Relaxed structures: Mg2CdZn3O6

In Mg2CdZn3O6, one O atom in 18 (site 5 of 6) was replaced by N, F or P. All runs used one cell of 36 atoms, in which the atoms and the lattice relaxed.

N substituting for O (site 5 of 6) in Mg2CdZn3O6 (P3m1), 1 in 18, spin-polarized, relaxed in PBE (Quantum ESPRESSO):
{"group": "P31m", "cell": {"a": 5.768, "c": 16.236}, "sites": [["Cd", "3c", 0, 0.3259, 0.9952], ["Mg", "3c", 0, 0.3331, 0.6611], ["Mg", "3c", 0, 0.3339, 0.3422], ["N", "1a", 0, 0, 0.0601], ["O", "1a", 0, 0, 0.3763], ["O", "1a", 0, 0, 0.696], ["O", "2b", "1/3", "2/3", 0.0557], ["O", "2b", "1/3", "2/3", 0.3768], ["O", "2b", "1/3", "2/3", 0.6954], ["O", "3c", 0, 0.333, 0.5383], ["O", "3c", 0, 0.3346, 0.8564], ["O", "3c", 0, 0.3352, 0.2192], ["Zn", "1a", 0, 0, 0.18], ["Zn", "1a", 0, 0, 0.4992], ["Zn", "1a", 0, 0, 0.8191], ["Zn", "2b", "1/3", "2/3", 0.1791], ["Zn", "2b", "1/3", "2/3", 0.4996], ["Zn", "2b", "1/3", "2/3", 0.8185]]}

F substituting for O (site 5 of 6) in Mg2CdZn3O6 (P3m1), 1 in 18, spin-polarized, relaxed in PBE (Quantum ESPRESSO):
{"group": "P31m", "cell": {"a": 5.769, "c": 16.314}, "sites": [["Cd", "3c", 0, 0.3421, 0.991], ["F", "1a", 0, 0, 0.068], ["Mg", "3c", 0, 0.3327, 0.66], ["Mg", "3c", 0, 0.3367, 0.344], ["O", "1a", 0, 0, 0.375], ["O", "1a", 0, 0, 0.6937], ["O", "2b", "1/3", "2/3", 0.0574], ["O", "2b", "1/3", "2/3", 0.3776], ["O", "2b", "1/3", "2/3", 0.6932], ["O", "3c", 0, 0.3323, 0.537], ["O", "3c", 0, 0.3332, 0.854], ["O", "3c", 0, 0.3365, 0.2208], ["Zn", "1a", 0, 0, 0.1966], ["Zn", "1a", 0, 0, 0.4989], ["Zn", "1a", 0, 0, 0.8171], ["Zn", "2b", "1/3", "2/3", 0.1793], ["Zn", "2b", "1/3", "2/3", 0.5004], ["Zn", "2b", "1/3", "2/3", 0.8163]]}

P substituting for O (site 5 of 6) in Mg2CdZn3O6 (P3m1), 1 in 18, spin-polarized, relaxed in PBE (Quantum ESPRESSO):
{"group": "P31m", "cell": {"a": 5.784, "c": 16.547}, "sites": [["Cd", "3c", 0, 0.3639, 0.9855], ["Mg", "3c", 0, 0.3311, 0.6589], ["Mg", "3c", 0, 0.3385, 0.3468], ["O", "1a", 0, 0, 0.3772], ["O", "1a", 0, 0, 0.6951], ["O", "2b", "1/3", "2/3", 0.0589], ["O", "2b", "1/3", "2/3", 0.3816], ["O", "2b", "1/3", "2/3", 0.6911], ["O", "3c", 0, 0.331, 0.5383], ["O", "3c", 0, 0.3387, 0.8498], ["O", "3c", 0, 0.3422, 0.2262], ["P", "1a", 0, 0, 0.0618], ["Zn", "1a", 0, 0, 0.2008], ["Zn", "1a", 0, 0, 0.4988], ["Zn", "1a", 0, 0, 0.817], ["Zn", "2b", "1/3", "2/3", 0.1809], ["Zn", "2b", "1/3", "2/3", 0.5018], ["Zn", "2b", "1/3", "2/3", 0.8113]]}
